Relaxed structures: InAlP2

Films of InAlP2 with (100) faces were cut to different thicknesses. Each has the bulk's composition, and bare surfaces. Indices refer to the conventional cell of the ordered crystal (Pmn21). The in-plane lattice was held at the bulk's, and all atoms relaxed.

InAlP2 (Pmn21), relaxed in r2SCAN (VASP):
{"group": "Pmn2_1", "cell": {"a": 4.008, "b": 6.96, "c": 6.571}, "sites": [["Al", "2a", 0, 0.421, 0.4979], ["In", "2a", 0, 0.0908, 0.9975], ["P", "2a", 0, 0.1006, 0.6117], ["P", "2a", 0, 0.4359, 0.1329]]}

The (100) surface of InAlP2 (Pmn21), 4.0 Å film, relaxed in r2SCAN (VASP):
8
Lattice="6.9604 0 0 0 6.5708 0 0 0 15.0004" pbc="T T F"
P 6.258 0.822 6.221
P 3.997 4.31 6.436
Al 4.363 6.473 7.143
In 6.055 3.114 7.171
In 0.905 6.399 7.829
Al 2.597 3.188 7.858
P 2.963 1.024 8.565
P 0.703 4.107 8.779

The (100) surface of InAlP2 (Pmn21), 4.0 Å film, relaxed in PBEsol (VASP):
8
Lattice="6.9336 0 0 0 6.5545 0 0 0 15.0004" pbc="T T F"
P 6.232 0.827 6.207
P 3.989 4.294 6.396
In 6.034 3.108 7.185
Al 4.343 6.453 7.161
Al 2.59 3.176 7.84
In 0.9 6.385 7.815
P 2.944 1.017 8.605
P 0.702 4.105 8.793

The (100) surface of InAlP2 (Pmn21), 6.0 Å film, relaxed in r2SCAN (VASP):
12
Lattice="6.9604 0 0 0 6.5708 0 0 0 17.0007" pbc="T T F"
P 6.406 0.709 6.233
P 3.81 4.247 6.414
In 6.002 3.107 6.757
Al 4.381 6.42 6.92
In 0.551 0.09 8.5
P 3.016 0.992 8.5
Al 2.966 3.457 8.5
P 0.661 4.079 8.5
Al 4.381 6.42 10.081
In 6.002 3.107 10.244
P 3.81 4.247 10.587
P 6.406 0.709 10.768

The (100) surface of InAlP2 (Pmn21), 6.0 Å film, relaxed in PBEsol (VASP):
12
Lattice="6.9336 0 0 0 6.5545 0 0 0 17.0007" pbc="T T F"
P 6.402 0.708 6.225
P 3.782 4.229 6.392
In 5.966 3.093 6.779
Al 4.377 6.398 6.938
In 0.536 0.101 8.5
P 2.994 0.997 8.5
Al 2.969 3.461 8.5
P 0.654 4.079 8.5
Al 4.377 6.398 10.063
In 5.966 3.093 10.222
P 3.782 4.229 10.609
P 6.402 0.708 10.776

The (100) surface of InAlP2 (Pmn21), 8.0 Å film, relaxed in r2SCAN (VASP):
16
Lattice="6.9604 0 0 0 6.5708 0 0 0 19.0011" pbc="T T F"
P 6.38 0.704 6.177
P 3.868 4.235 6.462
In 6.022 3.062 6.876
Al 4.426 6.394 7.019
In 0.615 0.049 8.33
P 3.026 0.968 8.513
Al 2.953 3.391 8.454
P 0.682 4.064 8.533
Al 4.007 0.106 10.547
P 6.278 0.779 10.468
P 3.935 4.253 10.488
In 6.345 3.334 10.671
Al 2.534 3.109 11.982
In 0.939 6.347 12.126
P 3.092 0.95 12.54
P 0.58 3.989 12.824

The (100) surface of InAlP2 (Pmn21), 8.0 Å film, relaxed in PBEsol (VASP):
16
Lattice="6.9336 0 0 0 6.5545 0 0 0 19.0011" pbc="T T F"
P 6.373 0.702 6.177
P 3.845 4.216 6.436
In 5.984 3.043 6.909
Al 4.428 6.365 7.054
In 0.608 0.055 8.338
P 3.006 0.972 8.521
Al 2.952 3.394 8.451
P 0.678 4.062 8.539
Al 3.981 0.116 10.55
P 6.255 0.785 10.462
P 3.928 4.25 10.48
In 6.326 3.333 10.663
Al 2.506 3.088 11.947
In 0.95 6.321 12.092
P 3.089 0.939 12.565
P 0.561 3.979 12.824
